Relaxed structures: TaV2

In TaV2, one Ta atom in 8 was replaced by Na or Pb. All runs used one cell of 24 atoms, in which the atoms and the lattice relaxed.

TaV2 (Fd-3m), relaxed in N12 (VASP):
{"group": "Fd-3m", "origin": 2, "cell": {"a": 7.051}, "sites": [["Ta", "8b", 0.125, 0.125, 0.625], ["V", "16c", 0, 0, 0]]}

Na substituting for Ta in TaV2 (Fd-3m), 1 in 8, relaxed in r2SCAN (VASP):
{"group": "P-43m", "cell": {"a": 7.163}, "sites": [["Na", "1b", 0.5, 0.5, 0.5], ["Ta", "3d", 0, 0, 0.5], ["Ta", "4e", 0.2432, 0.2432, 0.2432], ["V", "4e", 0.1245, 0.1245, 0.8755], ["V", "12i", 0.1135, 0.3692, 0.6308]]}

Na substituting for Ta in TaV2 (Fd-3m), 1 in 8, relaxed in PBEsol (Quantum ESPRESSO):
{"group": "P-43m", "cell": {"a": 7.095}, "sites": [["Na", "1b", 0.5, 0.5, 0.5], ["Ta", "3d", 0, 0, 0.5], ["Ta", "4e", 0.2436, 0.2436, 0.2436], ["V", "4e", 0.1246, 0.1246, 0.8754], ["V", "12i", 0.1156, 0.3703, 0.6297]]}

Na substituting for Ta in TaV2 (Fd-3m), 1 in 8, relaxed in N12 (VASP):
{"group": "P-43m", "cell": {"a": 7.09}, "sites": [["Na", "1b", 0.5, 0.5, 0.5], ["Ta", "3d", 0, 0, 0.5], ["Ta", "4e", 0.2443, 0.2443, 0.2443], ["V", "4e", 0.1252, 0.1252, 0.8748], ["V", "12i", 0.1191, 0.3724, 0.6276]]}

Pb substituting for Ta in TaV2 (Fd-3m), 1 in 8, relaxed in r2SCAN (VASP):
{"group": "P-43m", "cell": {"a": 7.143}, "sites": [["Pb", "1b", 0.5, 0.5, 0.5], ["Ta", "3d", 0, 0, 0.5], ["Ta", "4e", 0.2438, 0.2438, 0.2438], ["V", "4e", 0.1255, 0.1255, 0.8745], ["V", "12i", 0.117, 0.3719, 0.6281]]}

Pb substituting for Ta in TaV2 (Fd-3m), 1 in 8, relaxed in PBEsol (Quantum ESPRESSO):
{"group": "P-43m", "cell": {"a": 7.078}, "sites": [["Pb", "1b", 0.5, 0.5, 0.5], ["Ta", "3d", 0, 0, 0.5], ["Ta", "4e", 0.2444, 0.2444, 0.2444], ["V", "4e", 0.1255, 0.1255, 0.8745], ["V", "12i", 0.1189, 0.3728, 0.6272]]}

Pb substituting for Ta in TaV2 (Fd-3m), 1 in 8, relaxed in N12 (VASP):
{"group": "P-43m", "cell": {"a": 7.08}, "sites": [["Pb", "1b", 0.5, 0.5, 0.5], ["Ta", "3d", 0, 0, 0.5], ["Ta", "4e", 0.2449, 0.2449, 0.2449], ["V", "4e", 0.1261, 0.1261, 0.8739], ["V", "12i", 0.1206, 0.3738, 0.6262]]}
